Relaxed structures: Mo2ReS5Se

Sheets with different numbers of layers were taken from layered Mo2ReS5Se, stacked as in the bulk. Each sheet stands free in vacuum, and its atoms and in-plane lattice relaxed.

A sheet of Mo2ReS5Se (Cm), 1 layer, relaxed in PBE+D3(BJ) (GPAW):
9
Lattice="8.3741 -0.0189 0 -0.6091 3.1543 0 0 0 16.3482" pbc="T T F"
S 7.159 1.382 6.514
S 4.216 2.45 6.532
S 1.779 0.344 6.585
Re 5.393 1.041 8.07
Mo 2.432 2.106 8.091
Mo 7.687 3.12 8.091
S 7.135 1.378 9.648
S 4.239 2.454 9.615
Se 1.781 0.344 9.8

A sheet of Mo2ReS5Se (Cm), 2 layers, relaxed in PBE+D3(BJ) (GPAW):
18
Lattice="8.3054 0.0008 0 -0.5968 3.0908 0 0 0 22.4489" pbc="T T F"
S 1.774 0.343 6.522
S 7.106 1.372 6.502
S 4.165 2.407 6.514
Re 5.348 1.033 8.071
Mo 2.374 2.061 8.082
Mo 7.69 3.088 8.081
S 7.093 1.37 9.667
S 4.18 2.41 9.657
Se 1.772 0.342 9.844
S 3.576 0.691 12.591
S 0.605 1.72 12.613
S 5.937 2.75 12.621
Re 1.816 0.351 14.174
Mo 7.114 1.374 14.199
Mo 4.155 2.405 14.193
S 0.639 1.726 15.736
S 3.548 0.685 15.766
Se 5.934 2.749 15.966
